Relaxed structures: Pt2Si3

One point defect at a time was put into Pt2Si3: Pt vacancy; Si-on-Pt antisite. The perfect cell has 30 atoms. Its lattice was held, and the atoms relaxed.

Pt2Si3 (P63/mmc), relaxed in PBE:
{"group": "P6_3/mmc", "cell": {"a": 3.94, "c": 12.101}, "sites": [["Pt", "4f", "1/3", "2/3", 0.137], ["Si", "2b", 0, 0, 0.25], ["Si", "4f", "1/3", "2/3", 0.5652]]}

A neutral Pt vacancy in Pt2Si3 (P63/mmc), 30-atom cell, relaxed in PBE:
{"group": "P31m", "cell": {"a": 6.825, "c": 12.101}, "sites": [["Pt", "1a", 0, 0, 0.1598], ["Pt", "2b", "1/3", "2/3", 0.1361], ["Pt", "2b", "1/3", "2/3", 0.3635], ["Pt", "3c", 0, 0.327, 0.6406], ["Pt", "3c", 0, 0.3383, 0.8667], ["Si", "1a", 0, 0, 0.5033], ["Si", "1a", 0, 0, 0.9414], ["Si", "2b", "1/3", "2/3", 0.5668], ["Si", "2b", "1/3", "2/3", 0.9377], ["Si", "3c", 0, 0.3262, 0.0709], ["Si", "3c", 0, 0.3272, 0.436], ["Si", "3c", 0, 0.6617, 0.7446], ["Si", "3c", 0, 0.6668, 0.2493]]}

A neutral Si-on-Pt antisite in Pt2Si3 (P63/mmc), 30-atom cell, relaxed in PBE:
{"group": "P31m", "cell": {"a": 6.825, "c": 12.101}, "sites": [["Pt", "1a", 0, 0, 0.1648], ["Pt", "2b", "1/3", "2/3", 0.1304], ["Pt", "2b", "1/3", "2/3", 0.3591], ["Pt", "3c", 0, 0.327, 0.8635], ["Pt", "3c", 0, 0.3421, 0.6356], ["Si", "1a", 0, 0, 0.3677], ["Si", "1a", 0, 0, 0.5844], ["Si", "1a", 0, 0, 0.9444], ["Si", "2b", "1/3", "2/3", 0.5614], ["Si", "2b", "1/3", "2/3", 0.9305], ["Si", "3c", 0, 0.324, 0.0675], ["Si", "3c", 0, 0.3307, 0.4321], ["Si", "3c", 0, 0.647, 0.2385], ["Si", "3c", 0, 0.6632, 0.7548]]}
